Crystal record: TiGaAl2As4 (P-4m2)

This crystal was derived from InGaAl2Sb4 (P-4m2; itself made from InAlSb2 by substitution) by replacing In by Ti, then replacing Sb by As.

Method
Structure relaxed by PBE in the program VASP. Also run on that structure: r2SCAN (our DFT code). Relaxed separately: the machine-learned potential PET-OMat-S.

Computing times, on virtual CPUs of a shared Intel Xeon (Granite Rapids) server
Method | k-points | One run
PBE (VASP) | 9×9×3 | not given
r2SCAN (our DFT code) | 9×9×3 | 5.4 min on 2 CPUs
PET-OMat-S | n/a | under 1 s on 1 CPU
One run is the wall time to compute the 8-atom cell from scratch, at fixed geometry with those k-points, plus any analysis of its bands, orbitals and charges, which differs between methods.

The density of states is a broadened average over interpolated bands, and can be 20% or more from the value at the Fermi level itself. The orbitals' densities at the program's own Fermi level add up to more than the PBE density of states. Two such values in three are over 10% too low, and some by half. The spins were started parallel, and another order may lie lower. The k-mesh alone can make changes of about 3% in the density of states, so its trend here is hardly resolved.

Structure
The crystal is tetragonal (P-4m2). Its primitive cell in fractional coordinates:
a, b, c = 4.05, 4.05, 11.695 Å; α, β, γ = 90°, 90°, 90°
Al 0 0 0.7465
Al 0 0 0.2535
Ga 0.5 0.5 0.5
Ti 0.5 0.5 0
As 0 0.5 0.8704
As 0.5 0 0.1296
As 0 0.5 0.3764
As 0.5 0 0.6236

Properties
Formation energy (eV/atom): PBE gives −0.350, PET-OMat-S gives −0.348
Spin moment per atom (μB): PBE gives 0.12, r2SCAN gives 0.12
Volume per atom (Å³): PBE gives 23.98, PET-OMat-S gives 24.01
Bulk modulus (GPa): PET-OMat-S gives 62
Density of states within 0.4 eV of E_F (states/eV per atom): PBE gives 0.40, r2SCAN gives 0.27

It has no band gap in PBE, and the states at the Fermi level are mainly Ti d. Local-orbital PBE in the program CP2K has no result, as it didn't converge within the allowed steps.

Stability
At 0 K, PET-OMat-S finds no imaginary vibration in a supercell of 32 atoms.